Relaxed structures: SrMg2AsP

In SrMg2AsP, a fraction x of the Sr atoms was replaced by Ca. Every composition used one cell of 10 atoms with 2 of these sites, and the atoms and the lattice relaxed.

SrMg2AsP (Cmmm), relaxed in HSE06 (VASP):
{"group": "Cmmm", "cell": {"a": 5.932, "b": 13.319, "c": 5.935}, "sites": [["As", "4i", 0, 0.3699, 0], ["Mg", "8m", 0.25, 0.25, 0.2534], ["P", "4j", 0, 0.1361, 0.5], ["Sr", "2a", 0, 0, 0], ["Sr", "2c", 0, 0.5, 0.5]]}

SrMg2AsP (Cmmm), relaxed in PBEsol (VASP):
{"group": "Cmmm", "cell": {"a": 5.91, "b": 13.13, "c": 5.914}, "sites": [["As", "4i", 0, 0.3731, 0], ["Mg", "8m", 0.25, 0.25, 0.2533], ["P", "4j", 0, 0.133, 0.5], ["Sr", "2a", 0, 0, 0], ["Sr", "2c", 0, 0.5, 0.5]]}

SrMg2AsP (Cmmm), relaxed in r2SCAN (VASP):
{"group": "Cmmm", "cell": {"a": 5.939, "b": 13.336, "c": 5.942}, "sites": [["As", "4i", 0, 0.369, 0], ["Mg", "8m", 0.25, 0.25, 0.2534], ["P", "4j", 0, 0.137, 0.5], ["Sr", "2a", 0, 0, 0], ["Sr", "2c", 0, 0.5, 0.5]]}

SrMg2AsP (Cmmm), relaxed in TPSS (VASP):
{"group": "Cmmm", "cell": {"a": 5.968, "b": 13.327, "c": 5.972}, "sites": [["As", "4i", 0, 0.3708, 0], ["Mg", "8m", 0.25, 0.25, 0.2534], ["P", "4j", 0, 0.1355, 0.5], ["Sr", "2a", 0, 0, 0], ["Sr", "2c", 0, 0.5, 0.5]]}

SrCaMg4As2P2 (Cmmm), unstable to distortion according to a learned potential, relaxed in PBEsol (VASP):
{"group": "Cmmm", "cell": {"a": 5.84, "b": 13.018, "c": 5.886}, "sites": [["As", "4i", 0, 0.3754, 0], ["Ca", "2a", 0, 0, 0], ["Mg", "8m", 0.25, 0.25, 0.2534], ["P", "4j", 0, 0.1307, 0.5], ["Sr", "2c", 0, 0.5, 0.5]]}

SrCaMg4As2P2 (Cmmm), unstable to distortion according to a learned potential, relaxed in r2SCAN (VASP):
{"group": "Cmmm", "cell": {"a": 5.869, "b": 13.217, "c": 5.914}, "sites": [["As", "4i", 0, 0.3712, 0], ["Ca", "2a", 0, 0, 0], ["Mg", "8m", 0.25, 0.25, 0.2535], ["P", "4j", 0, 0.1348, 0.5], ["Sr", "2c", 0, 0.5, 0.5]]}

SrCaMg4As2P2 (Cmmm), unstable to distortion according to a learned potential, relaxed in TPSS (VASP):
{"group": "Cmmm", "cell": {"a": 5.894, "b": 13.211, "c": 5.942}, "sites": [["As", "4i", 0, 0.3731, 0], ["Ca", "2a", 0, 0, 0], ["Mg", "8m", 0.25, 0.25, 0.2535], ["P", "4j", 0, 0.1331, 0.5], ["Sr", "2c", 0, 0.5, 0.5]]}

CaMg2AsP (Cmmm), unstable to distortion according to a learned potential, relaxed in PBEsol (VASP):
{"group": "Cmmm", "cell": {"a": 5.807, "b": 12.899, "c": 5.812}, "sites": [["As", "4i", 0, 0.378, 0], ["Ca", "2a", 0, 0, 0], ["Ca", "2c", 0, 0.5, 0.5], ["Mg", "8m", 0.25, 0.25, 0.2531], ["P", "4j", 0, 0.1282, 0.5]]}

CaMg2AsP (Cmmm), unstable to distortion according to a learned potential, relaxed in r2SCAN (VASP):
{"group": "Cmmm", "cell": {"a": 5.836, "b": 13.088, "c": 5.84}, "sites": [["As", "4i", 0, 0.3738, 0], ["Ca", "2a", 0, 0, 0], ["Ca", "2c", 0, 0.5, 0.5], ["Mg", "8m", 0.25, 0.25, 0.2531], ["P", "4j", 0, 0.1325, 0.5]]}

CaMg2AsP (Cmmm), unstable to distortion according to a learned potential, relaxed in GAM (VASP):
{"group": "Cmmm", "cell": {"a": 5.869, "b": 12.871, "c": 5.88}, "sites": [["As", "4i", 0, 0.3868, 0], ["Ca", "2a", 0, 0, 0], ["Ca", "2c", 0, 0.5, 0.5], ["Mg", "8m", 0.25, 0.25, 0.2538], ["P", "4j", 0, 0.1283, 0.5]]}

CaMg2AsP (Cmmm), unstable to distortion according to a learned potential, relaxed in TPSS (VASP):
{"group": "Cmmm", "cell": {"a": 5.858, "b": 13.087, "c": 5.863}, "sites": [["As", "4i", 0, 0.3758, 0], ["Ca", "2a", 0, 0, 0], ["Ca", "2c", 0, 0.5, 0.5], ["Mg", "8m", 0.25, 0.25, 0.2531], ["P", "4j", 0, 0.1307, 0.5]]}
